Relaxed structures from a DFT study of interstitial P in C (Fd-3m)

They can include metastable forms and reference structures, such as a clean host or a free molecule. Learned potentials proposed many of the starting structures, and made any amorphous part.

A periodic cell (C128P, net moment 1 μB), relaxed in HSE06:
129
Lattice="7.1195 -7.1195 0 7.1195 0 7.1195 0 -7.1195 7.1195" pbc="T T T"
C 6.683 -5.787 1.339
C 1.303 -0.393 1.323
C 5.206 -3.855 1.393
C 2.986 -2.045 1.415
C 3.888 -4.144 1.987
C 3.954 -5.45 2.143
C 7.534 -8.42 2.218
C 5.804 -6.723 2.213
C 2.122 -2.973 2.267
C 6.669 -7.566 3.102
C 4.903 -5.911 3.103
C 8.445 -5.76 3.109
C 6.7 -3.971 3.129
C 3.078 -3.747 3.131
C 1.265 -2.154 3.129
C 4.917 -2.147 3.128
C 3.104 -0.391 3.125
C 2.254 -4.843 3.947
C 7.541 -10.205 4
C 5.77 -8.449 3.997
C 9.318 -8.407 4.006
C 3.998 -6.71 4.008
C 7.544 -6.654 3.99
C 5.745 -4.877 3.955
C 3.998 -3.007 4.027
C 6.662 -9.333 4.887
C 4.875 -7.558 4.884
C 8.433 -7.536 4.888
C 3.123 -5.755 4.855
C 6.645 -5.763 4.867
C 10.224 -5.781 4.878
C 1.338 -3.977 4.866
C 4.874 -3.975 4.862
C 8.436 -3.988 4.884
C 3.108 -2.169 4.899
C 6.672 -2.197 4.888
C 4.892 -0.407 4.896
C 7.566 -11.984 5.766
C 5.775 -10.211 5.772
C 9.339 -10.209 5.765
C 3.992 -8.417 5.758
C 7.547 -8.436 5.775
C 11.113 -8.436 5.768
C 5.764 -6.655 5.765
C 9.323 -6.667 5.771
C 2.217 -6.638 5.757
C 3.996 -4.868 5.756
C 7.538 -4.884 5.766
C 5.775 -3.098 5.762
C 4.913 -9.252 6.603
C 10.222 -7.589 6.632
C 10.142 -4.098 6.59
C 6.682 -11.104 6.667
C 8.446 -9.334 6.656
C 3.102 -7.521 6.653
C 6.661 -7.537 6.662
C 1.33 -5.756 6.656
C 4.884 -5.757 6.653
C 8.412 -5.792 6.66
C 11.992 -5.77 6.69
C 3.107 -3.985 6.653
C 6.664 -3.987 6.657
C 4.887 -2.216 6.653
C 8.443 -2.2 6.669
C 6.667 -0.425 6.668
C 9.336 -11.99 7.548
C 11.115 -10.224 7.546
C 9.327 -8.459 7.544
C 12.898 -8.459 7.545
C 11.098 -6.753 7.504
C 3.993 -6.639 7.547
C 5.773 -4.874 7.547
C 7.553 -13.765 7.554
C 5.825 -12.004 7.598
C 7.567 -10.207 7.556
C 2.18 -8.373 7.553
C 5.783 -8.409 7.553
C 7.538 -6.668 7.551
C 9.302 -4.947 7.553
C 7.556 -3.099 7.553
P 3.951 -10.275 7.665
C 8.451 -11.106 8.444
C 10.224 -9.343 8.438
C 8.42 -7.583 8.44
C 12.012 -7.597 8.428
C 4.885 -7.52 8.444
C 10.146 -6.002 8.373
C 3.105 -5.756 8.441
C 6.665 -5.76 8.44
C 4.886 -3.989 8.44
C 6.666 -2.213 8.443
C 6.717 -9.278 8.456
C 8.447 -3.978 8.458
C 9.33 -13.757 9.337
C 7.565 -11.995 9.343
C 11.114 -11.992 9.334
C 9.335 -10.223 9.335
C 12.894 -10.223 9.332
C 11.112 -8.467 9.331
C 7.567 -8.424 9.334
C 9.281 -6.747 9.318
C 5.778 -6.64 9.335
C 7.557 -4.872 9.332
C 5.917 -10.122 9.391
C 3.989 -8.371 9.364
C 10.225 -11.109 10.227
C 8.448 -9.332 10.228
C 12.004 -9.342 10.225
C 10.212 -7.592 10.227
C 6.679 -7.524 10.226
C 4.888 -5.758 10.227
C 8.464 -5.762 10.2
C 6.666 -3.986 10.225
C 11.114 -13.764 11.121
C 9.333 -11.997 11.117
C 12.895 -11.992 11.117
C 7.566 -10.219 11.132
C 11.112 -10.224 11.119
C 9.332 -8.456 11.12
C 5.79 -8.398 11.128
C 7.568 -6.639 11.113
C 12.002 -11.111 12.009
C 10.223 -9.337 12.01
C 8.451 -7.542 12
C 6.672 -5.756 12.007
C 12.898 -13.762 12.91
C 11.105 -12.029 12.877
C 9.314 -10.232 12.884
C 7.557 -8.43 12.896

A periodic cell (C128P, charge -1), relaxed in HSE06:
129
Lattice="7.1195 -7.1195 0 7.1195 0 7.1195 0 -7.1195 7.1195" pbc="T T T"
C 6.67 -5.819 1.326
C 4.886 -4.042 1.325
C 3.111 -2.256 1.33
C 1.336 -0.473 1.331
C 7.543 -8.488 2.206
C 5.769 -6.709 2.21
C 3.984 -4.929 2.215
C 2.211 -3.142 2.215
C 6.658 -7.593 3.102
C 4.887 -5.819 3.102
C 8.45 -5.815 3.112
C 3.112 -4.061 3.083
C 6.678 -4.04 3.105
C 4.917 -2.266 3.084
C 1.29 -2.248 3.073
C 3.104 -0.468 3.098
C 9.23 -8.425 3.889
C 4.051 -3.24 3.905
C 7.54 -10.266 3.998
C 5.769 -8.484 3.995
C 3.996 -6.704 3.997
C 7.534 -6.694 4
C 2.211 -4.929 4.002
C 5.786 -4.939 3.995
C 5.091 -0.463 4.834
C 6.657 -9.373 4.89
C 4.885 -7.594 4.888
C 8.405 -7.564 4.888
C 3.111 -5.814 4.888
C 6.662 -5.812 4.887
C 10.225 -5.829 4.922
C 1.288 -4.072 4.897
C 4.918 -4.06 4.878
C 8.46 -4.042 4.888
C 6.723 -2.272 4.872
P 3.117 -2.205 4.942
C 4.525 -1.495 5.646
C 7.542 -12.058 5.776
C 9.226 -10.377 5.838
C 5.77 -10.267 5.779
C 3.997 -8.485 5.779
C 7.539 -8.482 5.782
C 2.224 -6.703 5.779
C 5.769 -6.702 5.779
C 9.242 -6.611 5.835
C 4 -4.927 5.774
C 7.545 -4.913 5.784
C 5.869 -3.196 5.781
C 10.42 -8.26 6.023
C 6.656 -11.161 6.671
C 4.885 -9.376 6.67
C 8.403 -9.376 6.699
C 3.112 -7.593 6.67
C 6.653 -7.59 6.673
C 1.336 -5.813 6.671
C 4.885 -5.812 6.67
C 8.384 -5.755 6.679
C 11.998 -5.827 6.665
C 6.698 -4.054 6.664
C 3.104 -4.046 6.675
C 10.227 -4.034 6.673
C 5.094 -2.31 6.678
C 8.461 -2.256 6.671
C 6.704 -0.468 6.675
C 9.987 -7.371 6.893
C 11.134 -10.227 7.522
C 7.575 -13.822 7.561
C 5.769 -12.054 7.555
C 9.347 -12.047 7.569
C 3.996 -10.266 7.559
C 7.533 -10.264 7.569
C 2.224 -8.484 7.561
C 5.77 -8.484 7.561
C 12.951 -8.49 7.575
C 3.998 -6.703 7.562
C 7.522 -6.688 7.576
C 11.078 -6.66 7.603
C 5.773 -4.918 7.559
C 9.319 -4.905 7.569
C 7.566 -3.144 7.562
C 9.241 -8.427 7.653
C 8.45 -11.152 8.448
C 10.225 -9.341 8.434
C 11.998 -7.598 8.435
C 4.883 -4.023 8.442
C 6.661 -9.377 8.452
C 4.886 -7.594 8.451
C 8.383 -7.583 8.509
C 3.11 -5.811 8.451
C 6.649 -5.806 8.457
C 10.22 -5.788 8.475
C 8.446 -4.024 8.455
C 6.682 -2.247 8.457
C 9.348 -13.813 9.335
C 7.562 -12.046 9.337
C 11.12 -12.043 9.34
C 5.785 -10.269 9.325
C 9.347 -10.258 9.328
C 12.893 -10.259 9.336
C 4 -8.488 9.337
C 11.114 -8.477 9.333
C 5.774 -6.705 9.345
C 7.549 -4.919 9.345
C 7.544 -8.48 9.35
C 9.319 -6.694 9.358
C 10.231 -11.155 10.227
C 8.459 -9.375 10.222
C 12.002 -9.372 10.224
C 6.697 -7.6 10.21
C 10.226 -7.59 10.229
C 4.884 -5.821 10.24
C 8.446 -5.809 10.239
C 6.657 -4.032 10.23
C 9.347 -12.054 11.124
C 12.893 -12.047 11.123
C 7.586 -10.274 11.109
C 11.117 -10.266 11.117
C 5.867 -8.482 11.067
C 9.343 -8.484 11.117
C 7.565 -6.702 11.119
C 11.134 -13.859 11.154
C 12.003 -11.158 12.012
C 10.232 -9.375 12.007
C 8.461 -7.593 12.007
C 6.682 -5.807 12.017
C 12.951 -13.807 12.892
C 11.114 -12.049 12.905
C 9.344 -10.266 12.898
C 7.582 -8.487 12.896

A periodic cell (C128P, charge -3), relaxed in HSE06:
129
Lattice="7.1195 -7.1195 0 7.1195 0 7.1195 0 -7.1195 7.1195" pbc="T T T"
C 6.691 -5.798 1.32
C 4.909 -4.019 1.317
C 3.078 -2.286 1.307
C 1.337 -0.47 1.315
C 7.569 -8.477 2.206
C 5.8 -6.689 2.211
C 4.023 -4.906 2.211
C 2.225 -3.142 2.198
C 6.689 -7.58 3.102
C 4.914 -5.797 3.102
C 8.459 -5.793 3.11
C 3.137 -4.013 3.1
C 6.686 -4.015 3.101
C 1.345 -2.245 3.099
C 4.906 -2.22 3.068
C 3.107 -0.455 3.096
C 7.576 -10.254 3.99
C 5.799 -8.469 3.992
C 9.347 -8.474 3.995
C 4.025 -6.69 3.991
C 7.57 -6.684 3.998
C 2.26 -4.909 3.995
C 5.797 -4.907 3.997
C 4.028 -3.121 3.986
C 6.691 -9.362 4.884
C 4.909 -7.588 4.876
C 8.465 -7.577 4.887
C 3.137 -5.802 4.886
C 6.686 -5.793 4.893
C 10.197 -5.784 4.926
C 1.358 -4.023 4.883
C 4.918 -4.017 4.891
C 8.448 -4.017 4.885
C 3.133 -2.238 4.879
C 6.667 -2.216 4.858
C 4.906 -0.426 4.859
C 3.994 -8.504 5.731
C 2.217 -6.707 5.745
C 7.583 -12.034 5.772
C 5.793 -10.252 5.774
C 9.369 -10.256 5.777
C 7.576 -8.468 5.776
C 11.147 -8.463 5.762
C 5.798 -6.691 5.777
C 9.345 -6.677 5.783
C 4.03 -4.923 5.787
C 7.565 -4.879 5.778
C 5.825 -3.125 5.768
C 3.034 -7.656 6.548
C 4.911 -9.388 6.632
C 8.482 -5.794 6.644
C 6.745 -3.945 6.587
C 6.696 -11.139 6.661
C 8.478 -9.361 6.664
C 6.69 -7.571 6.667
C 10.256 -7.578 6.655
C 4.851 -5.889 6.664
C 1.36 -5.807 6.664
C 12.029 -5.794 6.66
C 3.141 -4.036 6.677
C 10.245 -4.02 6.661
C 4.917 -2.249 6.659
C 8.448 -2.244 6.658
C 6.685 -0.458 6.656
C 3.884 -6.885 7.317
C 7.576 -13.811 7.549
C 5.801 -12.027 7.55
C 4.006 -10.263 7.54
C 2.197 -8.499 7.519
C 5.781 -8.497 7.519
C 12.917 -8.474 7.547
C 7.64 -6.676 7.513
C 11.143 -6.688 7.548
C 9.361 -4.906 7.547
C 7.565 -3.136 7.521
C 9.382 -12.048 7.569
C 7.583 -10.25 7.557
C 11.149 -10.265 7.565
C 9.379 -8.473 7.551
C 5.499 -5.279 7.921
C 4.65 -7.811 8.155
C 8.481 -11.143 8.449
C 6.691 -9.353 8.449
C 10.257 -9.363 8.444
C 8.506 -7.588 8.431
C 12.033 -7.58 8.438
C 10.259 -5.796 8.438
C 8.482 -4.002 8.435
C 6.685 -2.251 8.434
C 3.167 -5.889 8.509
C 6.883 -5.815 8.456
C 4.853 -4.02 8.531
P 4.906 -6.431 9.075
C 9.332 -13.824 9.341
C 7.577 -12.027 9.333
C 12.92 -10.254 9.332
C 5.797 -10.244 9.325
C 9.337 -10.222 9.349
C 3.938 -8.529 9.27
C 11.144 -8.468 9.332
C 9.38 -6.687 9.329
C 7.64 -4.871 9.317
C 7.637 -8.511 9.351
C 6.398 -6.745 9.393
C 11.012 -11.784 9.532
C 8.486 -9.368 10.213
C 12.029 -9.353 10.229
C 10.258 -7.578 10.221
C 8.506 -5.789 10.23
C 6.691 -4.026 10.213
C 10.155 -11.023 10.298
C 6.865 -7.644 10.287
C 11.767 -12.628 10.451
C 9.318 -11.996 11.139
C 12.901 -11.997 11.138
C 7.57 -10.239 11.108
C 11.113 -10.206 11.149
C 9.363 -8.469 11.111
C 5.811 -8.435 11.077
C 11.056 -13.747 11.169
C 7.638 -6.71 11.154
C 12.031 -11.109 12.03
C 10.246 -9.355 12
C 8.486 -7.572 12.01
C 6.692 -5.807 11.994
C 12.916 -13.802 12.884
C 11.126 -12.018 12.904
C 9.343 -10.249 12.89
C 7.569 -8.467 12.881

A periodic cell (C128P, charge +3), relaxed in HSE06:
129
Lattice="7.1195 -7.1195 0 7.1195 0 7.1195 0 -7.1195 7.1195" pbc="T T T"
C 6.675 -5.777 1.331
C 1.304 -0.393 1.323
C 5.053 -3.899 1.388
C 3.002 -2.071 1.409
C 7.547 -8.43 2.209
C 5.817 -6.736 2.19
C 3.954 -5.535 2.188
C 2.141 -3.01 2.237
C 4.018 -4.256 2.271
C 6.68 -7.569 3.105
C 4.925 -5.931 3.14
C 8.441 -5.758 3.103
C 6.678 -3.974 3.106
C 1.291 -2.171 3.124
C 4.903 -2.141 3.13
C 3.102 -0.389 3.119
C 3.057 -3.793 3.184
C 7.552 -10.211 3.991
C 5.777 -8.45 3.989
C 9.327 -8.408 4.003
C 3.969 -6.725 4.029
C 7.551 -6.652 3.988
C 2.224 -4.866 3.985
C 5.758 -4.864 3.978
C 4.006 -2.997 4.056
C 6.683 -9.327 4.87
C 4.894 -7.553 4.881
C 8.439 -7.534 4.885
C 3.112 -5.76 4.879
C 6.657 -5.763 4.872
C 10.222 -5.776 4.869
C 1.327 -3.978 4.883
C 4.875 -3.972 4.882
C 8.428 -3.989 4.87
C 3.1 -2.164 4.911
C 6.665 -2.198 4.885
C 4.887 -0.408 4.891
C 5.804 -10.211 5.743
C 3.988 -8.404 5.744
C 7.556 -11.991 5.773
C 9.335 -10.21 5.774
C 7.557 -8.43 5.77
C 11.118 -8.432 5.772
C 9.331 -6.66 5.767
C 2.208 -6.645 5.767
C 5.772 -6.645 5.768
C 3.993 -4.869 5.77
C 7.543 -4.874 5.767
C 5.777 -3.094 5.771
C 4.993 -9.21 6.56
C 10.218 -7.583 6.635
C 10.146 -4.088 6.587
C 6.673 -11.098 6.665
C 8.444 -9.329 6.658
C 3.102 -7.52 6.658
C 6.682 -7.519 6.656
C 1.325 -5.756 6.66
C 4.886 -5.755 6.658
C 8.425 -5.782 6.658
C 11.993 -5.778 6.667
C 3.104 -3.984 6.66
C 6.664 -3.986 6.66
C 4.885 -2.215 6.657
C 8.435 -2.2 6.663
C 6.663 -0.426 6.663
C 7.548 -13.765 7.547
C 11.115 -10.223 7.549
P 3.962 -10.134 7.504
C 9.33 -8.455 7.546
C 12.903 -8.463 7.541
C 2.172 -8.377 7.548
C 5.81 -8.381 7.548
C 11.123 -6.755 7.494
C 3.992 -6.636 7.549
C 5.774 -4.871 7.549
C 5.792 -12.016 7.569
C 9.332 -11.99 7.55
C 7.561 -10.208 7.554
C 7.55 -6.652 7.552
C 9.308 -4.918 7.557
C 7.553 -3.098 7.551
C 8.446 -11.103 8.441
C 6.7 -9.283 8.441
C 10.222 -9.342 8.437
C 8.425 -7.574 8.435
C 12.016 -7.603 8.424
C 4.889 -7.515 8.44
C 10.158 -5.965 8.359
C 3.104 -5.754 8.441
C 6.665 -5.758 8.44
C 4.886 -3.988 8.44
C 6.668 -2.216 8.442
C 8.441 -3.983 8.455
C 9.328 -13.755 9.333
C 7.557 -11.991 9.333
C 11.113 -11.991 9.332
C 9.332 -10.221 9.333
C 12.895 -10.224 9.33
C 11.111 -8.468 9.33
C 7.56 -8.426 9.339
C 9.279 -6.743 9.347
C 5.778 -6.638 9.335
C 7.553 -4.874 9.333
C 5.861 -10.112 9.376
C 3.993 -8.37 9.364
C 10.223 -11.107 10.221
C 8.441 -9.334 10.223
C 12.007 -9.341 10.221
C 10.207 -7.6 10.233
C 6.673 -7.526 10.225
C 4.887 -5.756 10.222
C 8.449 -5.764 10.213
C 6.666 -3.986 10.223
C 11.115 -13.761 11.114
C 9.33 -11.994 11.109
C 12.896 -11.993 11.112
C 7.551 -10.212 11.118
C 11.112 -10.223 11.11
C 9.321 -8.459 11.12
C 5.787 -8.398 11.129
C 7.559 -6.647 11.117
C 12.006 -11.107 11.996
C 10.221 -9.336 11.999
C 8.445 -7.545 12.003
C 6.668 -5.758 12.004
C 12.899 -13.769 12.897
C 11.111 -12.028 12.865
C 9.3 -10.221 12.87
C 7.55 -8.43 12.893

A periodic cell (C128P, charge -2, net moment 1 μB), relaxed in HSE06:
129
Lattice="7.1195 -7.1195 0 7.1195 0 7.1195 0 -7.1195 7.1195" pbc="T T T"
C 3.1 -2.182 1.334
C 6.658 -5.774 1.378
C 1.317 -0.433 1.366
C 2.079 -2.979 2.176
C 7.532 -8.439 2.257
C 5.795 -6.731 2.267
C 4.394 -4.109 2.3
C 3.9 -5.357 2.46
C 6.677 -7.578 3.141
C 8.458 -5.784 3.142
P 2.961 -4.079 3.096
C 6.706 -3.998 3.11
C 1.284 -2.173 3.138
C 4.981 -2.173 3.078
C 3.111 -0.446 3.148
C 4.928 -5.994 3.227
C 4.353 -3.373 3.674
C 7.539 -10.227 4.037
C 5.779 -8.465 4.04
C 7.568 -6.677 4.034
C 5.826 -4.967 4.026
C 9.333 -8.443 4.055
C 4.005 -6.77 4.1
C 2.054 -4.98 4.183
C 6.67 -9.34 4.923
C 8.448 -7.546 4.917
C 6.701 -5.801 4.92
C 10.233 -5.781 4.931
C 4.954 -4.056 4.863
C 8.457 -4.003 4.927
C 6.666 -2.227 4.912
C 4.877 -0.448 4.928
C 4.888 -7.6 4.956
C 3.082 -5.815 4.956
C 1.274 -4.007 4.98
C 3.029 -2.142 4.999
C 7.526 -12.003 5.837
C 5.782 -10.22 5.807
C 9.33 -10.205 5.812
C 11.081 -8.457 5.806
C 4.002 -8.449 5.816
C 7.565 -8.442 5.81
C 2.204 -6.688 5.832
C 5.785 -6.672 5.81
C 9.344 -6.665 5.823
C 3.991 -4.885 5.778
C 7.57 -4.895 5.817
C 5.772 -3.13 5.775
C 6.68 -11.114 6.701
C 4.896 -9.295 6.665
C 8.454 -9.342 6.704
C 3.101 -7.559 6.705
C 10.244 -7.557 6.711
C 6.682 -7.539 6.696
C 1.314 -5.782 6.714
C 4.885 -5.773 6.685
C 8.469 -5.767 6.718
C 12.003 -5.768 6.728
C 3.108 -3.995 6.679
C 6.659 -3.999 6.681
C 10.257 -3.991 6.72
C 4.878 -2.234 6.674
C 8.441 -2.222 6.699
C 6.657 -0.446 6.706
C 4.037 -10.151 7.524
C 7.541 -13.788 7.601
C 5.804 -11.974 7.586
C 9.343 -12.008 7.582
C 7.586 -10.208 7.58
C 11.115 -10.236 7.576
C 12.884 -8.471 7.581
C 2.211 -8.432 7.584
C 5.803 -8.413 7.575
C 9.342 -8.448 7.594
C 3.997 -6.662 7.582
C 7.57 -6.659 7.598
C 11.112 -6.696 7.597
C 5.773 -4.891 7.58
C 9.367 -4.885 7.636
C 7.524 -3.112 7.565
C 5.092 -10.872 8.33
C 6.771 -9.259 8.445
C 8.463 -11.119 8.472
C 10.232 -9.348 8.476
C 8.456 -7.564 8.497
C 12.012 -7.589 8.479
C 4.892 -7.545 8.472
C 10.21 -5.896 8.504
C 3.109 -5.78 8.477
C 6.665 -5.773 8.48
C 4.885 -4.003 8.472
C 8.414 -3.981 8.466
C 6.655 -2.225 8.473
C 5.949 -10.084 9.281
C 9.341 -13.792 9.374
C 7.576 -12.011 9.364
C 11.117 -12.012 9.369
C 9.344 -10.235 9.369
C 12.888 -10.236 9.37
C 11.116 -8.472 9.375
C 4.004 -8.441 9.365
C 7.592 -8.421 9.368
C 5.776 -6.664 9.37
C 9.31 -6.721 9.388
C 7.54 -4.886 9.379
C 10.23 -11.125 10.262
C 12.008 -9.351 10.265
C 8.457 -9.345 10.262
C 6.664 -7.559 10.268
C 10.221 -7.605 10.283
C 4.886 -5.782 10.263
C 8.403 -5.807 10.286
C 6.654 -4 10.265
C 7.568 -10.238 11.147
C 5.778 -8.442 11.149
C 11.115 -13.794 11.156
C 9.343 -12.014 11.156
C 12.887 -12.012 11.156
C 11.116 -10.238 11.156
C 9.332 -8.473 11.163
C 7.521 -6.692 11.161
C 12.009 -11.121 12.048
C 8.438 -7.574 12.047
C 10.229 -9.351 12.053
C 6.647 -5.785 12.056
C 12.88 -13.789 12.945
C 11.12 -12.009 12.944
C 9.342 -10.238 12.943
C 7.548 -8.458 12.93

A periodic cell (C128P, charge +2, net moment 1 μB), relaxed in DD-RSH-CAM:
129
Lattice="7.1195 -7.1195 0 7.1195 0 7.1195 0 -7.1195 7.1195" pbc="T T T"
C 6.683 -5.784 1.332
C 1.306 -0.396 1.323
C 5.111 -3.88 1.381
C 2.997 -2.071 1.414
C 3.937 -4.199 2.144
C 7.54 -8.425 2.213
C 5.819 -6.738 2.197
C 3.971 -5.485 2.186
C 2.119 -2.994 2.256
C 6.679 -7.569 3.103
C 4.934 -5.928 3.116
C 8.445 -5.76 3.105
C 6.687 -3.975 3.112
C 1.274 -2.158 3.126
C 4.904 -2.148 3.127
C 3.103 -0.391 3.122
C 3.039 -3.768 3.164
C 7.546 -10.207 3.994
C 5.776 -8.448 3.991
C 9.322 -8.406 4.005
C 3.978 -6.718 4.014
C 7.55 -6.652 3.99
C 2.226 -4.856 3.973
C 5.753 -4.875 3.963
C 3.991 -3.008 4.04
C 6.676 -9.328 4.876
C 4.887 -7.549 4.876
C 8.438 -7.533 4.888
C 3.115 -5.758 4.867
C 6.654 -5.762 4.871
C 10.224 -5.777 4.874
C 1.329 -3.975 4.878
C 4.87 -3.979 4.867
C 8.434 -3.989 4.878
C 3.103 -2.166 4.907
C 6.666 -2.2 4.885
C 4.887 -0.411 4.893
C 3.991 -8.402 5.743
C 7.56 -11.988 5.77
C 5.796 -10.209 5.751
C 9.336 -10.208 5.772
C 7.554 -8.43 5.772
C 11.113 -8.433 5.774
C 9.329 -6.66 5.772
C 2.211 -6.643 5.761
C 5.77 -6.647 5.766
C 3.993 -4.87 5.762
C 7.543 -4.877 5.768
C 5.773 -3.1 5.762
C 4.969 -9.212 6.566
C 10.221 -7.58 6.64
C 10.152 -4.092 6.601
C 6.678 -11.1 6.665
C 8.445 -9.329 6.658
C 3.103 -7.52 6.654
C 6.677 -7.522 6.658
C 1.328 -5.757 6.657
C 4.885 -5.756 6.655
C 8.425 -5.782 6.665
C 11.996 -5.777 6.676
C 3.105 -3.986 6.656
C 6.662 -3.987 6.658
C 4.886 -2.218 6.653
C 8.437 -2.201 6.667
C 6.666 -0.429 6.664
C 7.553 -13.769 7.547
C 9.334 -11.99 7.548
P 3.98 -10.167 7.544
C 11.113 -10.223 7.547
C 9.33 -8.456 7.548
C 12.9 -8.465 7.541
C 2.178 -8.379 7.549
C 5.804 -8.387 7.549
C 11.118 -6.75 7.508
C 3.993 -6.637 7.548
C 5.772 -4.873 7.549
C 5.808 -12.013 7.576
C 7.564 -10.207 7.555
C 7.548 -6.656 7.554
C 9.31 -4.926 7.568
C 7.552 -3.101 7.552
C 8.449 -11.106 8.441
C 6.708 -9.282 8.447
C 10.223 -9.343 8.439
C 8.424 -7.577 8.44
C 12.019 -7.603 8.427
C 4.888 -7.516 8.442
C 10.158 -5.979 8.385
C 3.105 -5.755 8.44
C 6.664 -5.76 8.441
C 4.885 -3.988 8.439
C 6.667 -2.216 8.441
C 8.438 -3.98 8.461
C 9.33 -13.757 9.333
C 7.561 -11.994 9.336
C 11.113 -11.992 9.332
C 9.333 -10.224 9.334
C 12.893 -10.224 9.33
C 11.113 -8.469 9.331
C 7.562 -8.427 9.337
C 9.281 -6.747 9.342
C 5.777 -6.639 9.336
C 7.55 -4.875 9.335
C 5.879 -10.122 9.375
C 3.991 -8.373 9.364
C 10.225 -11.109 10.224
C 8.444 -9.335 10.225
C 12.007 -9.342 10.223
C 10.208 -7.6 10.232
C 6.673 -7.528 10.225
C 4.885 -5.757 10.225
C 8.45 -5.766 10.211
C 6.664 -3.985 10.225
C 11.114 -13.763 11.118
C 9.332 -11.995 11.113
C 12.895 -11.993 11.114
C 7.556 -10.217 11.123
C 11.113 -10.224 11.114
C 9.324 -8.46 11.122
C 5.785 -8.402 11.127
C 7.558 -6.645 11.117
C 12.005 -11.109 12.002
C 10.225 -9.337 12.004
C 8.445 -7.545 12.001
C 6.668 -5.758 12.008
C 12.898 -13.77 12.902
C 11.111 -12.029 12.874
C 9.307 -10.224 12.881
C 7.552 -8.433 12.892

A periodic cell (C128P, charge +1), relaxed in DD-RSH-CAM:
129
Lattice="7.1195 -7.1195 0 7.1195 0 7.1195 0 -7.1195 7.1195" pbc="T T T"
C 6.694 -5.788 1.332
C 1.303 -0.395 1.323
C 5.213 -3.879 1.405
C 2.983 -2.051 1.417
C 3.892 -4.136 1.972
C 7.533 -8.421 2.215
C 5.808 -6.722 2.201
C 3.96 -5.419 2.151
C 2.113 -2.982 2.264
C 6.669 -7.562 3.102
C 4.913 -5.895 3.096
C 8.45 -5.761 3.106
C 6.706 -3.97 3.128
C 3.058 -3.767 3.132
C 1.264 -2.155 3.13
C 4.913 -2.154 3.124
C 3.104 -0.394 3.125
C 7.54 -10.205 3.999
C 5.771 -8.447 3.994
C 9.319 -8.408 4.006
C 3.984 -6.708 4.004
C 7.546 -6.652 3.989
C 2.235 -4.853 3.957
C 5.754 -4.872 3.958
C 3.997 -3.019 4.023
C 6.666 -9.33 4.885
C 4.88 -7.553 4.878
C 8.433 -7.535 4.888
C 3.117 -5.756 4.859
C 6.649 -5.764 4.87
C 10.224 -5.781 4.877
C 1.334 -3.975 4.871
C 4.873 -3.979 4.862
C 8.437 -3.988 4.883
C 3.107 -2.171 4.898
C 6.669 -2.199 4.886
C 4.889 -0.41 4.896
C 7.566 -11.986 5.767
C 5.783 -10.211 5.768
C 9.34 -10.208 5.766
C 3.99 -8.415 5.758
C 7.55 -8.434 5.775
C 11.113 -8.434 5.772
C 5.764 -6.653 5.765
C 9.323 -6.664 5.773
C 2.216 -6.641 5.759
C 3.995 -4.872 5.758
C 7.538 -4.88 5.767
C 5.774 -3.099 5.761
C 4.932 -9.249 6.603
C 10.22 -7.579 6.642
C 10.139 -4.1 6.586
C 6.687 -11.101 6.663
C 8.448 -9.331 6.657
C 3.102 -7.524 6.655
C 6.665 -7.533 6.661
C 1.332 -5.757 6.655
C 4.884 -5.758 6.655
C 8.412 -5.789 6.663
C 11.996 -5.768 6.686
C 3.108 -3.986 6.652
C 6.66 -3.987 6.658
C 4.886 -2.218 6.652
C 8.44 -2.2 6.669
C 6.669 -0.428 6.666
C 7.557 -13.768 7.55
C 9.339 -11.991 7.547
C 11.114 -10.223 7.546
C 9.329 -8.456 7.547
C 12.897 -8.46 7.542
C 11.111 -6.744 7.517
C 3.992 -6.641 7.547
C 5.771 -4.873 7.549
C 5.836 -12.006 7.584
P 3.949 -10.263 7.641
C 7.572 -10.207 7.556
C 2.178 -8.376 7.553
C 5.79 -8.405 7.553
C 7.539 -6.665 7.552
C 9.296 -4.938 7.556
C 7.551 -3.099 7.553
C 8.455 -11.107 8.443
C 10.224 -9.342 8.439
C 8.423 -7.578 8.442
C 12.016 -7.597 8.43
C 4.887 -7.52 8.443
C 10.141 -5.985 8.392
C 3.107 -5.756 8.441
C 6.662 -5.762 8.441
C 4.885 -3.988 8.44
C 6.663 -2.212 8.441
C 6.72 -9.278 8.453
C 8.435 -3.978 8.458
C 9.333 -13.76 9.335
C 7.569 -11.995 9.342
C 11.114 -11.992 9.333
C 9.337 -10.223 9.336
C 12.893 -10.223 9.332
C 11.112 -8.466 9.332
C 7.569 -8.425 9.335
C 9.281 -6.748 9.334
C 5.776 -6.641 9.337
C 7.549 -4.874 9.334
C 5.92 -10.124 9.389
C 3.99 -8.373 9.362
C 10.226 -11.11 10.226
C 8.45 -9.332 10.229
C 12.005 -9.341 10.225
C 10.209 -7.595 10.231
C 6.676 -7.529 10.225
C 4.886 -5.758 10.227
C 8.451 -5.767 10.207
C 6.662 -3.986 10.227
C 11.114 -13.765 11.12
C 9.334 -11.998 11.116
C 12.894 -11.993 11.117
C 7.568 -10.218 11.132
C 11.113 -10.225 11.118
C 9.33 -8.459 11.124
C 5.786 -8.402 11.126
C 7.559 -6.644 11.117
C 12.003 -11.11 12.008
C 10.224 -9.339 12.011
C 8.448 -7.543 12.002
C 6.669 -5.757 12.01
C 12.898 -13.766 12.909
C 11.106 -12.03 12.874
C 9.309 -10.229 12.883
C 7.555 -8.433 12.893
